Computed properties of K2Cu2SeTe (P-6m2)

K2Cu2SeTe was built from Na2Cu2SeTe (P-6m2) by replacing Na by K.

HSE06: hybrid DFT (VASP), gave the structure
r2SCAN: meta-GGA DFT (VASP), relaxed for itself
PET-MAD-S 1.6: machine-learned potential, relaxed for itself
OFR2: meta-GGA DFT (VASP), relaxed for itself

Computing times, on virtual CPUs of a shared Intel Xeon server
Method | k-points | One run
HSE06 (VASP) | 7×7×3 | 11 min on 16 CPUs
r2SCAN (VASP) | 8×8×3 | 5.1 min on 1 CPU
OFR2 (VASP) | 8×8×3 | 9.4 min on 4 CPUs
HSEsol (VASP) | 4×4×2 | 5.1 min on 2 CPUs
PET-MAD-S 1.6 | n/a | under 1 s on 1 CPU
One run is the wall time to compute the 6-atom cell from scratch, at fixed geometry with those k-points, plus any analysis of its bands, orbitals and charges, which differs between methods. Semilocal runs correct the energies, forces and stresses of HSE06 (VASP) for a coarse k-mesh, and a single run's time leaves them out.

Spin-orbit coupling is left out of the properties listed below, though the crystal holds Te. OFR2 is an orbital-free form of r2SCAN, made for metals, which takes the density's Laplacian in place of the kinetic energy density. OFR2 typically makes a semiconductor's gap 1.0 eV too narrow.

Property | Method and value
Band gap (eV) | HSE06 gives 0.83, r2SCAN gives 0.19, OFR2 gives 0.05
Formation energy (eV/atom) | HSE06 gives −0.781, r2SCAN gives −0.742, PET-MAD-S 1.6 gives −0.760, OFR2 gives −0.658
Volume per atom (Å³) | HSE06 gives 27.13, r2SCAN gives 26.45, PET-MAD-S 1.6 gives 26.51, OFR2 gives 25.55
Bulk modulus (GPa) | PET-MAD-S 1.6 gives 35
Shear modulus (GPa) | PET-MAD-S 1.6 gives 22
Debye temperature from elasticity (K) | PET-MAD-S 1.6 gives 252
Highest TO phonon at Γ (cm⁻¹) | r2SCAN gives 213, PET-MAD-S 1.6 gives 214

In HSE06 the valence edge is mainly Te p and Cu d; the conduction edge is mainly Cu s and Se s.

At 0 K, PBEsol in the program VASP finds no imaginary vibration at the zone centre.

data_K2Cu2SeTe
_symmetry_space_group_name_H-M 'P-6m2'
_symmetry_Int_Tables_number 187
_cell_length_a 4.356
_cell_length_b 4.356
_cell_length_c 9.904
_cell_angle_alpha 90
_cell_angle_beta 90
_cell_angle_gamma 120
loop_
_atom_site_label
_atom_site_fract_x
_atom_site_fract_y
_atom_site_fract_z
K1 0 0 0.2401
Cu1 0.3333 0.6667 0
Cu2 0.6667 0.3333 0.5
Se1 0.6667 0.3333 0
Te1 0.3333 0.6667 0.5